Relaxed structures: TiSiO4

In TiSiO4, every Ti atom was replaced by Zr or Hf. Each began in the structure of TiSiO4, and the atoms and the lattice relaxed within its symmetry.

ZrSiO4 (P2), relaxed in PBEsol (VASP):
{"group": "P2", "cell": {"a": 5.606, "b": 5.8, "c": 9.47, "beta": 99.39}, "sites": [["O", "2e", 0.0215, 0.5362, 0.7323], ["O", "2e", 0.1027, 0.9743, 0.8153], ["O", "2e", 0.2545, 0.3392, 0.0095], ["O", "2e", 0.2848, 0.8076, 0.5935], ["O", "2e", 0.3411, 0.1838, 0.3405], ["O", "2e", 0.4553, 0.6553, 0.8571], ["Si", "1c", 0.5, 0.4939, 0], ["Si", "2e", 0.2136, 0.7477, 0.7483], ["Zr", "1d", 0.5, 0.9976, 0.5], ["Zr", "2e", 0.0867, 0.2602, 0.1834]]}

HfSiO4 (P2), relaxed in PBEsol (VASP):
{"group": "P2", "cell": {"a": 5.58, "b": 5.762, "c": 9.345, "beta": 99.57}, "sites": [["Hf", "1d", 0.5, 0.0006, 0.5], ["Hf", "2e", 0.0865, 0.2602, 0.1834], ["O", "2e", 0.02, 0.5335, 0.7292], ["O", "2e", 0.0997, 0.9747, 0.8131], ["O", "2e", 0.2522, 0.3377, 0.0092], ["O", "2e", 0.281, 0.8088, 0.5879], ["O", "2e", 0.3462, 0.1857, 0.3386], ["O", "2e", 0.4552, 0.6551, 0.8551], ["Si", "1c", 0.5, 0.4932, 0], ["Si", "2e", 0.2109, 0.7473, 0.7447]]}

ZrSiO4 (P2), held on the lattice of TiSiO4, relaxed in PBEsol (VASP):
{"group": "P2", "cell": {"a": 5.823, "b": 5.333, "c": 9.238, "beta": 90.09}, "sites": [["O", "2e", 0.0258, 0.8838, 0.8256], ["O", "2e", 0.1512, 0.4367, 0.7154], ["O", "2e", 0.2667, 0.3515, 0.0235], ["O", "2e", 0.3032, 0.8634, 0.6031], ["O", "2e", 0.3125, 0.2505, 0.3484], ["O", "2e", 0.4567, 0.7044, 0.86], ["Si", "1c", 0.5, 0.5218, 0], ["Si", "2e", 0.2333, 0.7219, 0.7514], ["Zr", "1d", 0.5, 0.094, 0.5], ["Zr", "2e", 0.0889, 0.2299, 0.1958]]}
